Fe4Co3Pt (Im-3m)

Fe4Co3Pt was built from Fe4Co3Ni (Im-3m; itself made from CoFe by substitution) by replacing Ni by Pt.

Method
Structure relaxed by PBEsol in a DFT program. Relaxed separately: the machine-learned potential PET-OMat-S and r2SCAN+rVV10.

Computing times, on virtual CPUs of a shared Intel Xeon (Granite Rapids) server
Method | k-points | One run
PBEsol | 9×9×9 | 2.2 min on 1 CPU
r2SCAN+rVV10 | 9×9×9 | 97 s on 2 CPUs
PET-OMat-S | n/a | under 1 s on 1 CPU
One run is the wall time to compute the 8-atom cell from scratch, at fixed geometry with those k-points, plus any analysis of its bands, orbitals and charges, which differs between methods.

A machine-learned potential finds that this structure, once disturbed, distorts and gains at least 6 meV per atom. Bulk Fe4Co3Pt was computed with parallel spins. At its relaxed geometry under PBEsol, one antiparallel start ends about 130 meV per magnetic atom higher, and no other order was tried.

Structure
The crystal is cubic (Im-3m). Its primitive cell in JSON:
{"lattice_angstrom": [[-2.8647, 2.8647, 2.8647], [2.8647, -2.8647, 2.8647], [2.8647, 2.8647, -2.8647]], "species": ["Fe", "Fe", "Fe", "Fe", "Co", "Co", "Co", "Pt"], "fractional": [[0.0, 0.5, 0.0], [0.5, 0.5, 0.5], [0.0, 0.0, 0.5], [0.5, 0.0, 0.0], [0.5, 0.0, 0.5], [0.5, 0.5, 0.0], [0.0, 0.5, 0.5], [0.0, 0.0, 0.0]]}

Properties
Property | Method and value
Formation energy (eV/atom) | PBEsol gives 0.022, PET-OMat-S gives −0.030
Spin moment per atom (μB) | PBEsol gives 2.10, r2SCAN+rVV10 gives 2.30
Volume per atom (Å³) | PBEsol gives 11.75, PET-OMat-S gives 12.30, r2SCAN+rVV10 gives 12.12
Bulk modulus (GPa) | PBEsol gives 220, PET-OMat-S gives 162

It has no band gap in PBEsol, and the states at the Fermi level are mainly Fe d and Co d.

Stability
At 0 K, PBEsol finds it unstable, with imaginary vibration at the zone centre (down to 44i cm⁻¹). In PBEsol it is unstable against its elements.